Relaxed structures: La2W2O9

In La2W2O9, one La atom in 4 (site 2 of 2) was replaced by Cd or Pb. All runs used one cell of 26 atoms, in which the atoms and the lattice relaxed.

La2W2O9 (P-1), relaxed in r2SCAN:
{"group": "P-1", "cell": {"a": 7.048, "b": 7.296, "c": 7.305, "alpha": 70.44, "beta": 83.38, "gamma": 84.95}, "sites": [["La", "2i", 0.124, 0.4114, 0.271], ["La", "2i", 0.3429, 0.8487, 0.7419], ["O", "2i", 0.009, 0.0953, 0.2294], ["O", "2i", 0.1544, 0.3541, 0.6502], ["O", "2i", 0.1584, 0.7457, 0.4905], ["O", "2i", 0.1818, 0.5286, 0.9037], ["O", "2i", 0.2278, 0.8191, 0.088], ["O", "2i", 0.3127, 0.0898, 0.4168], ["O", "2i", 0.356, 0.1981, 0.0545], ["O", "2i", 0.4785, 0.4652, 0.2921], ["O", "2i", 0.4871, 0.1538, 0.7239], ["W", "2i", 0.222, 0.9384, 0.2711], ["W", "2i", 0.3434, 0.3545, 0.7972]]}

Cd substituting for La (site 2 of 2) in La2W2O9 (P-1), 1 in 4, spin-polarized, relaxed in r2SCAN:
26
Lattice="-6.9923 0.0634 0.0081 -0.7713 -2.3974 -6.8679 -0.5238 -7.2618 0.0097" pbc="T T T"
O -5.591 -8.316 -6.68
O -2.194 -5.941 -6.216
O -6.281 -3.59 -6.052
W -3.19 -4.44 -5.465
O -7.98 -8.403 -5.319
La -3.367 -7.928 -5.1
La -7.016 -5.869 -4.968
O -4.039 -2.83 -4.973
O -4.439 -5.569 -4.863
W -6.027 -2.155 -4.925
O -1.753 -4.085 -4.425
O -5.67 -7.846 -4.274
O -1.928 -6.609 -3.364
O -6.394 -2.854 -3.341
O -2.588 -1.633 -2.833
O -6.542 -5.38 -2.525
O -3.746 -4.224 -2.216
La -1.359 -3.577 -1.869
W -2.259 -7.483 -1.834
O -4.391 -6.902 -1.793
W -5.104 -5.084 -1.502
O -0.255 -1.175 -1.52
Cd -5.001 -1.533 -1.401
O -2.124 -6.101 -0.646
O -5.849 -3.662 -0.574
O -2.647 -1.556 -0.371

Cd substituting for La (site 2 of 2) in La2W2O9 (P-1), 1 in 4, spin-polarized, relaxed in PBEsol:
26
Lattice="-6.9379 0.0606 0.0218 -0.7527 -2.3918 -6.8259 -0.5225 -7.2431 0.0102" pbc="T T T"
O -5.542 -8.283 -6.579
O -2.159 -5.932 -6.186
O -6.24 -3.593 -5.996
W -3.151 -4.435 -5.432
O -7.922 -8.369 -5.277
La -3.337 -7.895 -5.077
La -6.96 -5.858 -4.926
O -3.986 -2.815 -4.948
W -5.963 -2.142 -4.899
O -4.401 -5.555 -4.821
O -1.709 -4.086 -4.386
O -5.611 -7.798 -4.229
O -1.908 -6.599 -3.359
O -6.306 -2.814 -3.288
O -2.566 -1.65 -2.847
O -6.492 -5.345 -2.507
O -3.685 -4.235 -2.177
La -1.323 -3.538 -1.867
W -2.268 -7.469 -1.829
O -4.365 -6.907 -1.795
W -5.053 -5.087 -1.465
O -0.271 -1.199 -1.496
Cd -4.975 -1.536 -1.371
O -2.122 -6.102 -0.623
O -5.803 -3.648 -0.55
O -2.653 -1.576 -0.389

Pb substituting for La (site 2 of 2) in La2W2O9 (P-1), 1 in 4, relaxed in r2SCAN:
26
Lattice="-7.0056 -0.0191 -0.0618 -0.8707 -2.4076 -6.8597 -0.6127 -7.2802 0.0077" pbc="T T T"
O -5.806 -8.03 -6.455
O -6.356 -3.442 -6.41
O -2.368 -6.055 -6.188
W -3.314 -4.527 -5.492
O -8.155 -8.429 -5.302
La -3.564 -7.979 -5.087
O -4.158 -2.878 -5.061
W -6.126 -2.24 -5.066
La -7.132 -6.051 -5.015
O -4.627 -5.617 -4.889
O -1.885 -4.15 -4.472
O -5.898 -8.088 -3.968
O -6.574 -3.218 -3.666
O -2.033 -6.596 -3.353
O -2.637 -1.669 -2.866
O -6.614 -5.561 -2.392
O -3.831 -4.209 -2.09
La -1.362 -3.629 -1.865
W -2.372 -7.495 -1.848
O -4.37 -6.877 -1.81
Pb -4.948 -1.583 -1.803
O -0.298 -1.267 -1.681
W -5.168 -5.155 -1.389
O -6.047 -3.599 -0.725
O -2.135 -6.224 -0.581
O -2.576 -1.622 -0.404

Pb substituting for La (site 2 of 2) in La2W2O9 (P-1), 1 in 4, relaxed in PBEsol:
26
Lattice="-6.9513 -0.0325 -0.0565 -0.864 -2.3926 -6.8087 -0.622 -7.2821 0.026" pbc="T T T"
O -5.772 -8.021 -6.381
O -6.294 -3.435 -6.367
O -2.358 -6.055 -6.141
W -3.289 -4.527 -5.432
O -8.117 -8.422 -5.256
La -3.557 -7.952 -5.033
La -7.099 -6.095 -4.956
O -4.102 -2.861 -5.019
W -6.068 -2.223 -5.032
O -4.606 -5.609 -4.827
O -1.853 -4.179 -4.403
O -5.859 -8.064 -3.92
O -6.514 -3.179 -3.607
O -2.034 -6.621 -3.328
O -2.628 -1.679 -2.857
O -6.591 -5.539 -2.391
O -3.803 -4.205 -2.068
W -2.378 -7.504 -1.807
O -4.361 -6.882 -1.78
La -1.343 -3.598 -1.85
Pb -4.899 -1.622 -1.786
O -0.293 -1.28 -1.656
W -5.143 -5.158 -1.374
O -6.021 -3.611 -0.688
O -2.142 -6.233 -0.542
O -2.56 -1.64 -0.409
